Crystal record: BiAuH2F2 (R3m)

This crystal was modelled from LuAgH2F2 (R3m; itself made from CaF2 by substitution) by replacing Ag by Au, then replacing Lu by Bi.

PBE+D3(BJ): plane-wave DFT (VASP), gave the structure
SevenNet-0+D3(BJ): machine-learned potential, relaxed for itself

Computing times, on virtual CPUs of a shared server
Method | k-points | One run
PBE+D3(BJ) (VASP) | 8×8×8 | 27 s on 4 CPUs
r2SCAN+rVV10 (VASP) | 8×8×8 | 5.5 min on 1 CPU
HSE06 (VASP) | 4×4×4 | 8.2 min on 4 CPUs
SevenNet-0+D3(BJ) | n/a | under 1 s on 1 CPU
One run is the wall time to compute the 6-atom cell from scratch, at fixed geometry with those k-points, plus any analysis of its bands, orbitals and charges, which differs between methods.

A machine-learned potential finds that this structure, once disturbed, distorts and gains at least 226 meV per atom. A review of the runs doubts the band gap from HSE06 (VASP), as the step to a band edge, which was taken from another method's bands, may not hold here.

The crystal is trigonal (R3m). Its primitive cell in POSCAR format:
BiAuH2F2
1.0
1.7456 3.0235 0
-1.7456 3.0235 0
0 -2.0157 8.6694
H F Au Bi
2 2 1 1
Direct
0.8565 0.8565 0.5696
0.3739 0.3739 0.1216
0.6307 0.6307 0.8922
0.0999 0.0999 0.2997
0.5204 0.5204 0.5612
0.0185 0.0185 0.0556

Bi has 4 F at 2.12 to 2.46 and 3 H at 2.10 Å.

Method | Volume per atom (Å³) | Highest TO phonon at Γ (cm⁻¹)
PBE+D3(BJ) | 15.25 | n/a
SevenNet-0+D3(BJ) | 16.57 | 1227

It has no band gap in PBE+D3(BJ).

At 0 K, local-orbital PBE+D3 in the program SIESTA finds it unstable, with imaginary vibration at the zone centre (down to 507i cm⁻¹).